Relaxed structures: Sr2HfTiO6

One point defect at a time was put into Sr2HfTiO6: Hf-on-Sr antisite; F interstitial. The perfect cell has 30 atoms. Its lattice was held, and the atoms relaxed.

A neutral Hf-on-Sr antisite in Sr2HfTiO6 (C2/m), 30-atom cell, spin-polarized, relaxed in r2SCAN:
30
Lattice="-3.2936 0 4.6265 6.4804 0 4.635 -4.887 8.4802 -0.0042" pbc="T T T"
Hf 0.006 0 0.053
O -0.504 1.545 1.242
Sr -3.291 5.513 1.182
O -0.708 4.355 1.427
Ti -1.651 2.834 2.277
Ti 3.2 0 2.395
O 2.292 1.523 3.145
O -2.595 6.957 3.141
Sr 0.021 0 3.403
O -2.726 4.082 3.422
O 2.161 4.398 3.426
Sr -0.026 5.709 3.462
O -0.294 2.672 3.761
O -5.181 5.808 3.757
O 4.273 0 4.329
Hf 1.596 2.838 4.613
Hf -3.291 5.642 4.609
O -1.417 0 5.407
O 3.486 2.91 5.5
O -1.401 5.57 5.496
Sr -1.697 2.967 5.813
O 1.09 6.935 5.873
Hf 3.048 0 6.013
O 1.359 1.24 5.965
O -3.528 7.24 5.961
O 0.885 4.125 6.057
Ti -0.057 5.646 6.907
O 3.628 1.252 7.606
O -1.26 7.228 7.601
Sr 1.567 2.771 8.093

A neutral Hf-on-Sr antisite in Sr2HfTiO6 (C2/m), 30-atom cell, spin-polarized, relaxed in PBEsol:
30
Lattice="-3.2807 0 4.6116 6.4473 0 4.6145 -4.864 8.4427 -0.0015" pbc="T T T"
Hf 0.01 0 0.042
O -0.501 1.542 1.231
Sr -3.276 5.471 1.188
O -0.713 4.336 1.439
Ti 3.185 0 2.33
Ti -1.636 2.832 2.277
O 2.26 1.474 3.145
O -2.604 6.969 3.144
Sr 0.01 0 3.367
O -2.73 4.064 3.403
O 2.134 4.378 3.404
Sr -0.028 5.703 3.455
O -0.305 2.647 3.763
O -5.169 5.796 3.762
O 4.275 0 4.263
Hf 1.584 2.815 4.596
Hf -3.28 5.628 4.594
O -1.386 0 5.413
O 3.459 2.889 5.468
O -1.405 5.554 5.466
Sr -1.693 2.972 5.802
O 1.083 6.901 5.844
Hf 3.056 0 5.969
O 1.341 1.221 5.978
O -3.523 7.222 5.977
O 0.871 4.107 6.052
Ti -0.053 5.611 6.89
O 3.63 1.243 7.565
O -1.234 7.2 7.564
Sr 1.556 2.74 8.068

A neutral F interstitial in Sr2HfTiO6 (C2/m), 30-atom cell, spin-polarized, relaxed in r2SCAN:
31
Lattice="-3.2936 0 4.6265 6.4804 0 4.635 -4.887 8.4802 -0.0042" pbc="T T T"
Sr -3.228 5.539 1.009
O -0.808 1.367 1.278
O -5.05 7.039 1.606
Ti -1.74 2.81 2.224
O 2.192 1.415 3.203
O -2.652 4.288 3.182
Sr -0.048 5.524 3.197
O -2.519 7.207 3.349
O -2.626 1.524 3.401
Sr -0.096 0.132 3.453
O -0.249 2.95 3.48
O -5.165 5.695 3.614
Hf 1.535 2.907 4.497
Hf -3.339 5.706 4.506
Hf 1.495 8.417 4.616
O -0.12 7.113 5.031
O -1.522 0.007 5.472
O 3.272 2.726 5.584
O 0.71 1.45 5.735
Sr -1.777 2.861 5.652
O -4.184 4.15 5.694
O -1.736 5.354 5.724
Sr 3.026 0.167 5.762
O 0.865 4.389 5.778
O -4.003 7.164 5.9
Ti -0.094 5.796 6.717
Ti -0.235 0.056 6.75
O -1.101 7.142 7.776
O -0.904 4.315 7.947
F 1.422 0.483 7.999
Sr 1.478 3.028 7.98

A neutral F interstitial in Sr2HfTiO6 (C2/m), 30-atom cell, spin-polarized, relaxed in PBEsol:
31
Lattice="-3.2807 0 4.6116 6.4473 0 4.6145 -4.864 8.4427 -0.0015" pbc="T T T"
Sr -3.214 5.516 1.006
O -0.774 1.36 1.301
O -5.021 7.006 1.615
Ti -1.734 2.798 2.216
O 2.146 1.422 3.148
O -2.67 4.272 3.149
Sr -0.036 5.499 3.179
O -2.509 7.189 3.349
Sr -0.09 0.133 3.438
O -2.627 1.517 3.39
O -0.271 2.959 3.494
O -5.154 5.696 3.613
Hf 1.528 2.894 4.475
Hf -3.322 5.685 4.492
Hf 1.481 8.377 4.598
O -0.128 7.063 5.02
O -6.369 8.415 5.428
O 3.274 2.687 5.534
Sr -1.779 2.84 5.626
Sr 3.014 0.163 5.743
O 0.719 1.431 5.711
O -4.169 4.133 5.674
O -1.72 5.303 5.69
O 0.884 4.363 5.779
O -3.963 7.126 5.906
Ti -0.236 0.055 6.721
Ti -0.092 5.777 6.686
O -1.129 7.111 7.73
Sr 1.465 3.031 7.947
O -0.903 4.308 7.923
F 1.376 0.511 8.016
